Relaxed structures: Pd2AuTe6

Biaxial strain was applied to Pd2AuTe6 in the (0001) plane. Positive strain is tensile. The atoms and the rest of the lattice relaxed, so that the only stress is the imposed one.

Pd2AuTe6 (P-31m), relaxed in PBEsol:
{"group": "P-31m", "cell": {"a": 7.078, "c": 5.057}, "sites": [["Au", "1a", 0, 0, 0], ["Pd", "2c", "1/3", "2/3", 0], ["Te", "6k", 0, 0.344, 0.2746]]}

Pd2AuTe6 (P-31m), relaxed in r2SCAN+rVV10:
{"group": "P-31m", "cell": {"a": 7.095, "c": 5.136}, "sites": [["Au", "1a", 0, 0, 0], ["Pd", "2c", "1/3", "2/3", 0], ["Te", "6k", 0, 0.3441, 0.2743]]}

Pd2AuTe6 (P-31m), -2.4% biaxial strain in the (0001) plane, relaxed in r2SCAN:
{"group": "P-31m", "cell": {"a": 6.96, "c": 5.335}, "sites": [["Au", "1a", 0, 0, 0], ["Pd", "2c", "1/3", "2/3", 0], ["Te", "6k", 0, 0.3438, 0.2736]]}

Pd2AuTe6 (P-31m), -2.4% biaxial strain in the (0001) plane, relaxed in PBEsol:
{"group": "P-31m", "cell": {"a": 6.908, "c": 5.206}, "sites": [["Au", "1a", 0, 0, 0], ["Pd", "2c", "1/3", "2/3", 0], ["Te", "6k", 0, 0.3435, 0.2778]]}

Pd2AuTe6 (P-31m), -2.4% biaxial strain in the (0001) plane, relaxed in r2SCAN+rVV10:
{"group": "P-31m", "cell": {"a": 6.925, "c": 5.278}, "sites": [["Au", "1a", 0, 0, 0], ["Pd", "2c", "1/3", "2/3", 0], ["Te", "6k", 0, 0.3434, 0.2772]]}

Pd2AuTe6 (P-31m), -1.2% biaxial strain in the (0001) plane, relaxed in r2SCAN:
{"group": "P-31m", "cell": {"a": 7.046, "c": 5.259}, "sites": [["Au", "1a", 0, 0, 0], ["Pd", "2c", "1/3", "2/3", 0], ["Te", "6k", 0, 0.3442, 0.2725]]}

Pd2AuTe6 (P-31m), -1.2% biaxial strain in the (0001) plane, relaxed in PBEsol:
{"group": "P-31m", "cell": {"a": 6.993, "c": 5.131}, "sites": [["Au", "1a", 0, 0, 0], ["Pd", "2c", "1/3", "2/3", 0], ["Te", "6k", 0, 0.3438, 0.2761]]}

Pd2AuTe6 (P-31m), -1.2% biaxial strain in the (0001) plane, relaxed in r2SCAN+rVV10:
{"group": "P-31m", "cell": {"a": 7.01, "c": 5.207}, "sites": [["Au", "1a", 0, 0, 0], ["Pd", "2c", "1/3", "2/3", 0], ["Te", "6k", 0, 0.3437, 0.2757]]}

Pd2AuTe6 (P-31m), +1.2% biaxial strain in the (0001) plane, relaxed in r2SCAN:
{"group": "P-31m", "cell": {"a": 7.217, "c": 5.113}, "sites": [["Au", "1a", 0, 0, 0], ["Pd", "2c", "1/3", "2/3", 0], ["Te", "6k", 0, 0.3451, 0.2708]]}

Pd2AuTe6 (P-31m), +1.2% biaxial strain in the (0001) plane, relaxed in PBEsol:
{"group": "P-31m", "cell": {"a": 7.162, "c": 4.984}, "sites": [["Au", "1a", 0, 0, 0], ["Pd", "2c", "1/3", "2/3", 0], ["Te", "6k", 0, 0.3443, 0.2733]]}

Pd2AuTe6 (P-31m), +1.2% biaxial strain in the (0001) plane, relaxed in r2SCAN+rVV10:
{"group": "P-31m", "cell": {"a": 7.18, "c": 5.066}, "sites": [["Au", "1a", 0, 0, 0], ["Pd", "2c", "1/3", "2/3", 0], ["Te", "6k", 0, 0.3445, 0.2731]]}

Pd2AuTe6 (P-31m), +2.4% biaxial strain in the (0001) plane, relaxed in r2SCAN:
{"group": "P-31m", "cell": {"a": 7.302, "c": 5.044}, "sites": [["Au", "1a", 0, 0, 0], ["Pd", "2c", "1/3", "2/3", 0], ["Te", "6k", 0, 0.3458, 0.27]]}

Pd2AuTe6 (P-31m), +2.4% biaxial strain in the (0001) plane, relaxed in PBEsol:
{"group": "P-31m", "cell": {"a": 7.247, "c": 4.912}, "sites": [["Au", "1a", 0, 0, 0], ["Pd", "2c", "1/3", "2/3", 0], ["Te", "6k", 0, 0.3448, 0.2721]]}

Pd2AuTe6 (P-31m), +2.4% biaxial strain in the (0001) plane, relaxed in r2SCAN+rVV10:
{"group": "P-31m", "cell": {"a": 7.265, "c": 4.996}, "sites": [["Au", "1a", 0, 0, 0], ["Pd", "2c", "1/3", "2/3", 0], ["Te", "6k", 0, 0.345, 0.272]]}

Pd2AuTe6 (P-31m), +2.4% biaxial strain in the (0001) plane, other dimensions held, relaxed in r2SCAN:
{"group": "P-31m", "cell": {"a": 7.302, "c": 5.187}, "sites": [["Au", "1a", 0, 0, 0], ["Pd", "2c", "1/3", "2/3", 0], ["Te", "6k", 0, 0.3465, 0.2652]]}

Pd2AuTe6 (P-31m), +2.4% biaxial strain in the (0001) plane, other dimensions held, relaxed in PBEsol:
{"group": "P-31m", "cell": {"a": 7.247, "c": 5.057}, "sites": [["Au", "1a", 0, 0, 0], ["Pd", "2c", "1/3", "2/3", 0], ["Te", "6k", 0, 0.3455, 0.2686]]}

Pd2AuTe6 (P-31m), +2.4% biaxial strain in the (0001) plane, other dimensions held, relaxed in r2SCAN+rVV10:
{"group": "P-31m", "cell": {"a": 7.265, "c": 5.137}, "sites": [["Au", "1a", 0, 0, 0], ["Pd", "2c", "1/3", "2/3", 0], ["Te", "6k", 0, 0.3457, 0.2679]]}
